Relaxed structures: AgInSe2

In AgInSe2, one In atom in 7 was replaced by Co, As or Au. All runs used one cell of 28 atoms, in which the atoms and the lattice relaxed.

Co substituting for In in AgInSe2 (R-3m), 1 in 7, relaxed in r2SCAN:
{"group": "R-3", "cell": {"a": 10.345, "c": 19.866}, "sites": [["Ag", "3b", 0, 0, 0.5], ["Ag", "18f", 0.032, 0.234, 0.1686], ["Co", "3a", 0, 0, 0], ["In", "18f", 0.0515, 0.2411, 0.6645], ["Se", "6c", 0, 0, 0.2564], ["Se", "18f", 0.0492, 0.2142, 0.9284], ["Se", "18f", 0.0619, 0.2469, 0.4164]]}

Co substituting for In in AgInSe2 (R-3m), 1 in 7, relaxed in PBEsol:
{"group": "R-3", "cell": {"a": 10.3, "c": 19.32}, "sites": [["Ag", "3a", 0, 0, 0], ["Ag", "18f", 0.032, 0.7978, 0.668], ["Co", "3b", 0, 0, 0.5], ["In", "18f", 0.0509, 0.811, 0.1645], ["Se", "6c", 0, 0, 0.2471], ["Se", "18f", 0.051, 0.8402, 0.4275], ["Se", "18f", 0.0653, 0.8162, 0.9205]]}

Co substituting for In in AgInSe2 (R-3m), 1 in 7, relaxed in r2SCAN+rVV10:
{"group": "R-3", "cell": {"a": 10.295, "c": 19.701}, "sites": [["Ag", "3b", 0, 0, 0.5], ["Ag", "18f", 0.0311, 0.2348, 0.1688], ["Co", "3a", 0, 0, 0], ["In", "18f", 0.0521, 0.2411, 0.6645], ["Se", "6c", 0, 0, 0.2555], ["Se", "18f", 0.0481, 0.2141, 0.9278], ["Se", "18f", 0.0613, 0.2468, 0.4168]]}

Co substituting for In in AgInSe2 (R-3m), 1 in 7, relaxed in HISS:
{"group": "R-3", "cell": {"a": 10.269, "c": 20.194}, "sites": [["Ag", "3a", 0, 0, 0], ["Ag", "18f", 0.0351, 0.8038, 0.6681], ["Co", "3b", 0, 0, 0.5], ["In", "18f", 0.0505, 0.8093, 0.1641], ["Se", "6c", 0, 0, 0.24], ["Se", "18f", 0.051, 0.8352, 0.4304], ["Se", "18f", 0.0614, 0.8153, 0.9134]]}

As substituting for In in AgInSe2 (R-3m), 1 in 7, relaxed in r2SCAN:
{"group": "R-3", "cell": {"a": 10.44, "c": 19.892}, "sites": [["Ag", "3a", 0, 0, 0], ["Ag", "18f", 0.0447, 0.8066, 0.6679], ["As", "3b", 0, 0, 0.5], ["In", "18f", 0.0489, 0.8098, 0.1662], ["Se", "6c", 0, 0, 0.2456], ["Se", "18f", 0.0467, 0.8127, 0.4205], ["Se", "18f", 0.0499, 0.81, 0.9136]]}

As substituting for In in AgInSe2 (R-3m), 1 in 7, relaxed in PBEsol:
{"group": "R-3", "cell": {"a": 10.368, "c": 19.399}, "sites": [["Ag", "3b", 0, 0, 0.5], ["Ag", "18f", 0.0446, 0.2379, 0.1676], ["As", "3a", 0, 0, 0], ["In", "18f", 0.049, 0.2388, 0.6662], ["Se", "6c", 0, 0, 0.2513], ["Se", "18f", 0.0465, 0.2321, 0.9182], ["Se", "18f", 0.0507, 0.2405, 0.4169]]}

As substituting for In in AgInSe2 (R-3m), 1 in 7, relaxed in r2SCAN+rVV10:
{"group": "R-3", "cell": {"a": 10.389, "c": 19.737}, "sites": [["Ag", "3b", 0, 0, 0.5], ["Ag", "18f", 0.0447, 0.238, 0.1678], ["As", "3a", 0, 0, 0], ["In", "18f", 0.0489, 0.239, 0.6662], ["Se", "6c", 0, 0, 0.2539], ["Se", "18f", 0.0466, 0.2338, 0.92], ["Se", "18f", 0.0499, 0.2399, 0.4142]]}

As substituting for In in AgInSe2 (R-3m), 1 in 7, relaxed in HISS:
{"group": "R-3", "cell": {"a": 10.374, "c": 20.111}, "sites": [["Ag", "3a", 0, 0, 0], ["Ag", "18f", 0.0453, 0.8077, 0.6678], ["As", "3b", 0, 0, 0.5], ["In", "18f", 0.049, 0.8096, 0.1662], ["Se", "6c", 0, 0, 0.2427], ["Se", "18f", 0.0468, 0.8127, 0.4229], ["Se", "18f", 0.0497, 0.8101, 0.9108]]}

Au substituting for In in AgInSe2 (R-3m), 1 in 7, relaxed in r2SCAN:
{"group": "P-1", "cell": {"a": 8.854, "b": 9.037, "c": 9.25, "alpha": 68.86, "beta": 73.25, "gamma": 72.1}, "sites": [["Ag", "1f", 0.5, 0, 0.5], ["Ag", "2i", 0.0732, 0.2789, 0.6424], ["Ag", "2i", 0.227, 0.8225, 0.9423], ["Ag", "2i", 0.3328, 0.4386, 0.2168], ["Au", "1c", 0, 0.5, 0], ["In", "2i", 0.1388, 0.0731, 0.2896], ["In", "2i", 0.2994, 0.6458, 0.5716], ["In", "2i", 0.4215, 0.2163, 0.8617], ["Se", "2i", 0.0403, 0.3923, 0.2833], ["Se", "2i", 0.0833, 0.2103, 0.9856], ["Se", "2i", 0.1927, 0.9613, 0.5896], ["Se", "2i", 0.2271, 0.7659, 0.2743], ["Se", "2i", 0.3715, 0.3313, 0.5591], ["Se", "2i", 0.3723, 0.5307, 0.8594], ["Se", "2i", 0.4849, 0.0926, 0.1602]]}

Au substituting for In in AgInSe2 (R-3m), 1 in 7, relaxed in PBEsol:
{"group": "P-1", "cell": {"a": 8.788, "b": 8.793, "c": 8.896, "alpha": 73.4, "beta": 71.31, "gamma": 72.45}, "sites": [["Ag", "1d", 0.5, 0, 0], ["Ag", "2i", 0.0728, 0.1533, 0.2827], ["Ag", "2i", 0.212, 0.4307, 0.8629], ["Ag", "2i", 0.3573, 0.7128, 0.4318], ["Au", "1g", 0, 0.5, 0.5], ["In", "2i", 0.1455, 0.795, 0.0723], ["In", "2i", 0.2804, 0.0748, 0.6399], ["In", "2i", 0.4279, 0.3597, 0.2116], ["Se", "2i", 0.0401, 0.857, 0.3742], ["Se", "2i", 0.1002, 0.4565, 0.2097], ["Se", "2i", 0.1758, 0.1233, 0.9526], ["Se", "2i", 0.2571, 0.7355, 0.7627], ["Se", "2i", 0.2978, 0.4119, 0.5241], ["Se", "2i", 0.4028, 0.0175, 0.3295], ["Se", "2i", 0.4684, 0.685, 0.1015]]}

Au substituting for In in AgInSe2 (R-3m), 1 in 7, relaxed in r2SCAN+rVV10:
{"group": "P-1", "cell": {"a": 8.869, "b": 8.882, "c": 9.029, "alpha": 70.25, "beta": 73.08, "gamma": 71.91}, "sites": [["Ag", "1f", 0.5, 0, 0.5], ["Ag", "2i", 0.0696, 0.2878, 0.6367], ["Ag", "2i", 0.2158, 0.8493, 0.9343], ["Ag", "2i", 0.3399, 0.4294, 0.2182], ["Au", "1c", 0, 0.5, 0], ["In", "2i", 0.14, 0.072, 0.2889], ["In", "2i", 0.2978, 0.6457, 0.5731], ["In", "2i", 0.4253, 0.2198, 0.8608], ["Se", "2i", 0.0383, 0.3956, 0.2889], ["Se", "2i", 0.0902, 0.2046, 0.9793], ["Se", "2i", 0.1851, 0.9655, 0.5974], ["Se", "2i", 0.2344, 0.761, 0.2682], ["Se", "2i", 0.3635, 0.537, 0.8675], ["Se", "2i", 0.3771, 0.3273, 0.5533], ["Se", "2i", 0.4803, 0.094, 0.167]]}
